Relaxed structures: Co2Ag2Cu

One point defect at a time was put into Co2Ag2Cu: Co vacancy (next to 6 Ag and 6 Co); Co vacancy (next to 3 Ag, 6 Co and 3 Cu); Co-on-Ag antisite (next to 6 Ag, 3 Co and 3 Cu). The perfect cell has 35 atoms. Its lattice was held, and the atoms relaxed.

A neutral Co vacancy (next to 6 Ag and 6 Co) in Co2Ag2Cu (R3m), 35-atom cell, spin-polarized, relaxed in r2SCAN:
{"group": "R3", "cell": {"a": 7.069, "c": 33.543}, "sites": [["Ag", "3a", 0, 0, 0.7756], ["Ag", "3a", 0, 0, 0.9671], ["Ag", "9b", 0.0474, 0.2373, 0.4367], ["Ag", "9b", 0.0478, 0.2384, 0.635], ["Ag", "9b", 0.1426, 0.7144, 0.7737], ["Ag", "9b", 0.1437, 0.714, 0.973], ["Co", "3a", 0, 0, 0.1758], ["Co", "9b", 0.0364, 0.2231, 0.0376], ["Co", "9b", 0.0463, 0.2431, 0.8423], ["Co", "9b", 0.1444, 0.7147, 0.1744], ["Co", "9b", 0.1494, 0.7071, 0.3714], ["Cu", "3a", 0, 0, 0.5672], ["Cu", "9b", 0.0496, 0.2366, 0.2358], ["Cu", "9b", 0.1391, 0.7122, 0.5677]]}

A neutral Co vacancy (next to 6 Ag and 6 Co) in Co2Ag2Cu (R3m), 35-atom cell, spin-polarized, relaxed in PBEsol:
{"group": "R3", "cell": {"a": 7.013, "c": 32.751}, "sites": [["Ag", "3a", 0, 0, 0.7797], ["Ag", "3a", 0, 0, 0.9648], ["Ag", "9b", 0.0466, 0.2383, 0.6347], ["Ag", "9b", 0.048, 0.2386, 0.434], ["Ag", "9b", 0.1404, 0.7115, 0.7743], ["Ag", "9b", 0.1432, 0.7145, 0.9762], ["Co", "3a", 0, 0, 0.1763], ["Co", "9b", 0.0143, 0.2023, 0.0372], ["Co", "9b", 0.0471, 0.2643, 0.842], ["Co", "9b", 0.1494, 0.686, 0.3724], ["Co", "9b", 0.1517, 0.7155, 0.1734], ["Cu", "3a", 0, 0, 0.567], ["Cu", "9b", 0.0538, 0.2354, 0.2367], ["Cu", "9b", 0.1383, 0.7097, 0.5658]]}

A neutral Co vacancy (next to 3 Ag, 6 Co and 3 Cu) in Co2Ag2Cu (R3m), 35-atom cell, spin-polarized, relaxed in r2SCAN:
{"group": "R3", "cell": {"a": 7.069, "c": 33.543}, "sites": [["Ag", "3a", 0, 0, 0.0573], ["Ag", "3a", 0, 0, 0.2568], ["Ag", "9b", 0.0469, 0.2382, 0.9219], ["Ag", "9b", 0.0482, 0.2386, 0.725], ["Ag", "9b", 0.1432, 0.7147, 0.2536], ["Ag", "9b", 0.1435, 0.714, 0.062], ["Co", "3a", 0, 0, 0.656], ["Co", "9b", 0.0365, 0.2265, 0.1279], ["Co", "9b", 0.0484, 0.2385, 0.3245], ["Co", "9b", 0.1382, 0.7127, 0.6566], ["Co", "9b", 0.1503, 0.7105, 0.4613], ["Cu", "3a", 0, 0, 0.8547], ["Cu", "9b", 0.047, 0.2325, 0.518], ["Cu", "9b", 0.1429, 0.7137, 0.8541]]}

A neutral Co vacancy (next to 3 Ag, 6 Co and 3 Cu) in Co2Ag2Cu (R3m), 35-atom cell, spin-polarized, relaxed in PBEsol:
{"group": "R3", "cell": {"a": 7.013, "c": 32.751}, "sites": [["Ag", "3a", 0, 0, 0.0513], ["Ag", "3a", 0, 0, 0.2559], ["Ag", "9b", 0.0452, 0.238, 0.7246], ["Ag", "9b", 0.0466, 0.2381, 0.9253], ["Ag", "9b", 0.143, 0.7148, 0.0645], ["Ag", "9b", 0.144, 0.7152, 0.2521], ["Co", "3a", 0, 0, 0.6553], ["Co", "9b", 0.0228, 0.2077, 0.1263], ["Co", "9b", 0.0475, 0.2282, 0.3257], ["Co", "9b", 0.1096, 0.7165, 0.657], ["Co", "9b", 0.1487, 0.6899, 0.4614], ["Cu", "3a", 0, 0, 0.8573], ["Cu", "9b", 0.0469, 0.2374, 0.5161], ["Cu", "9b", 0.1387, 0.7092, 0.8537]]}

A neutral Co-on-Ag antisite (next to 6 Ag, 3 Co and 3 Cu) in Co2Ag2Cu (R3m), 35-atom cell, spin-polarized, relaxed in r2SCAN:
{"group": "R3", "cell": {"a": 7.069, "c": 33.543}, "sites": [["Ag", "3a", 0, 0, 0.3442], ["Ag", "9b", 0.0478, 0.2381, 0.011], ["Ag", "9b", 0.0516, 0.2432, 0.2064], ["Ag", "9b", 0.1422, 0.7191, 0.5398], ["Ag", "9b", 0.143, 0.7145, 0.3441], ["Co", "3a", 0, 0, 0.5548], ["Co", "3a", 0, 0, 0.7462], ["Co", "3a", 0, 0, 0.9418], ["Co", "9b", 0.0472, 0.2375, 0.4134], ["Co", "9b", 0.0502, 0.243, 0.6085], ["Co", "9b", 0.1405, 0.7115, 0.7467], ["Co", "9b", 0.142, 0.7108, 0.9417], ["Cu", "3a", 0, 0, 0.1394], ["Cu", "9b", 0.0493, 0.238, 0.8059], ["Cu", "9b", 0.1481, 0.7129, 0.1405]]}

A neutral Co-on-Ag antisite (next to 6 Ag, 3 Co and 3 Cu) in Co2Ag2Cu (R3m), 35-atom cell, spin-polarized, relaxed in PBEsol:
{"group": "R3", "cell": {"a": 7.013, "c": 32.751}, "sites": [["Ag", "3a", 0, 0, 0.3435], ["Ag", "9b", 0.0482, 0.2379, 0.0125], ["Ag", "9b", 0.0525, 0.2434, 0.2068], ["Ag", "9b", 0.1422, 0.7189, 0.54], ["Ag", "9b", 0.1436, 0.7151, 0.3426], ["Co", "3a", 0, 0, 0.5582], ["Co", "3a", 0, 0, 0.7452], ["Co", "3a", 0, 0, 0.9426], ["Co", "9b", 0.0512, 0.2358, 0.4131], ["Co", "9b", 0.0543, 0.2571, 0.6084], ["Co", "9b", 0.1314, 0.7151, 0.7465], ["Co", "9b", 0.1465, 0.7213, 0.9419], ["Cu", "3a", 0, 0, 0.1379], ["Cu", "9b", 0.0465, 0.2369, 0.8054], ["Cu", "9b", 0.1494, 0.7148, 0.1404]]}
